Relaxed structures: WSeTe

A uniaxial stress strained a sheet of WSeTe along a shortest lattice vector. Positive strain is tensile. The atoms and the rest of the lattice relaxed, so that the only stress is the imposed one.

A sheet of WSeTe, relaxed in rev-vdW-DF2 (CP2K):
3
Lattice="3.4332 0 0 -1.7166 2.9733 0 0 0 16.5149" pbc="T T F"
Te 0 1.982 6.499
W 1.717 0.991 8.386
Se 0 1.982 10.014

A sheet of WSeTe, +0.75% uniaxial strain along a shortest lattice vector, relaxed in PBEsol (VASP):
3
Lattice="3.4082 0 0 -1.7041 2.9261 0 0 0 16.5149" pbc="T T F"
Te 0 1.95 6.516
W 1.704 0.978 8.382
Se 0 1.949 10

A sheet of WSeTe, +0.75% uniaxial strain along a shortest lattice vector, relaxed in LDA (GPAW):
3
Lattice="3.3773 0 0 -1.6886 2.8995 0 0 0 16.5149" pbc="T T F"
Te 0 1.932 6.531
W 1.689 0.969 8.38
Se 0 1.932 9.987

A sheet of WSeTe, +1.5% uniaxial strain along a shortest lattice vector, relaxed in PBEsol (VASP):
3
Lattice="3.4336 0 0 -1.7168 2.9224 0 0 0 16.5149" pbc="T T F"
Te 0 1.946 6.521
W 1.717 0.979 8.382
Se 0 1.945 9.995

A sheet of WSeTe, +1.5% uniaxial strain along a shortest lattice vector, relaxed in LDA (GPAW):
3
Lattice="3.4024 0 0 -1.7012 2.8958 0 0 0 16.5149" pbc="T T F"
Te 0 1.928 6.535
W 1.701 0.97 8.38
Se 0 1.928 9.983

A sheet of WSeTe, +2.25% uniaxial strain along a shortest lattice vector, relaxed in PBEsol (VASP):
3
Lattice="3.4589 0 0 -1.7295 2.9185 0 0 0 16.5149" pbc="T T F"
Te 0 1.942 6.525
W 1.729 0.981 8.382
Se 0 1.941 9.991

A sheet of WSeTe, +2.25% uniaxial strain along a shortest lattice vector, relaxed in LDA (GPAW):
3
Lattice="3.4276 0 0 -1.7138 2.8918 0 0 0 16.5149" pbc="T T F"
Te 0 1.924 6.539
W 1.714 0.972 8.38
Se 0 1.924 9.979

A sheet of WSeTe, +2.25% uniaxial strain along a shortest lattice vector, relaxed in r2SCAN (VASP):
3
Lattice="3.5131 0 0 -1.7565 2.9624 0 0 0 16.5149" pbc="T T F"
Te 0 1.971 6.54
W 1.757 0.995 8.38
Se 0 1.971 9.978

A sheet of WSeTe, +2.25% uniaxial strain along a shortest lattice vector, relaxed in rev-vdW-DF2 (CP2K):
3
Lattice="3.5106 0 0 -1.7553 2.9608 0 0 0 16.5149" pbc="T T F"
Te 0 1.97 6.511
W 1.755 0.995 8.385
Se 0 1.97 10.002

A sheet of WSeTe, +2.25% uniaxial strain along a shortest lattice vector, other dimensions held, relaxed in PBEsol (VASP):
3
Lattice="3.4589 0 0 -1.7295 2.9296 0 0 0 16.5149" pbc="T T F"
Te 0 1.95 6.528
W 1.729 0.983 8.382
Se 0 1.949 9.989

A sheet of WSeTe, +2.25% uniaxial strain along a shortest lattice vector, other dimensions held, relaxed in LDA (GPAW):
3
Lattice="3.4276 0 0 -1.7138 2.903 0 0 0 16.5149" pbc="T T F"
Te 0 1.932 6.542
W 1.714 0.974 8.38
Se 0 1.932 9.977
